NbWTi2Te8 (Pmm2)

NbWTi2Te8 was built from NbWRe2Te8 (Pmm2; itself made from WTe2 by substitution) by replacing Re by Ti.

r2SCAN+rVV10: meta-GGA DFT (VASP), gave the structure
rev-vdW-DF2: plane-wave DFT (VASP), relaxed for itself

Computing times, on virtual CPUs of a shared AMD EPYC server
Method | k-points | One run
r2SCAN+rVV10 (VASP) | 9×2×5 | 5.9 min on 16 CPUs
rev-vdW-DF2 (VASP) | 9×2×5 | 3.9 min on 16 CPUs
MS0 (VASP) | 9×2×5 | 7.9 min on 6 CPUs
One run is the wall time to compute the 12-atom cell from scratch, at fixed geometry with those k-points, plus any analysis of its bands, orbitals and charges, which differs between methods.

The density of states is a broadened average over interpolated bands, and can be 20% or more from the value at the Fermi level itself.

The crystal is orthorhombic, Pmm2 (No. 25), with a = 3.688 Å, b = 13.881 Å, c = 6.378 Å. Its sites are Nb 1a (0, 0, 0.182); Te 2h (1/2, 0.3719, 0.667), 2g (0, 0.1238, 0.829), 2g (0, 0.3721, 0.167), 2h (1/2, 0.1332, 0.336); W 1c (1/2, 0, 0.650); Ti 1b (0, 1/2, 0.834), 1d (1/2, 1/2, 0.334).

Property | r2SCAN+rVV10 | rev-vdW-DF2
Formation energy (eV/atom) | −0.502 | −0.415
Volume per atom (Å³) | 27.21 | 26.57
Density of states within 0.4 eV of E_F (states/eV per atom) | 0.49 | 0.63

It has no band gap in r2SCAN+rVV10, and the states at the Fermi level are mainly Ti d, Te p and Nb d.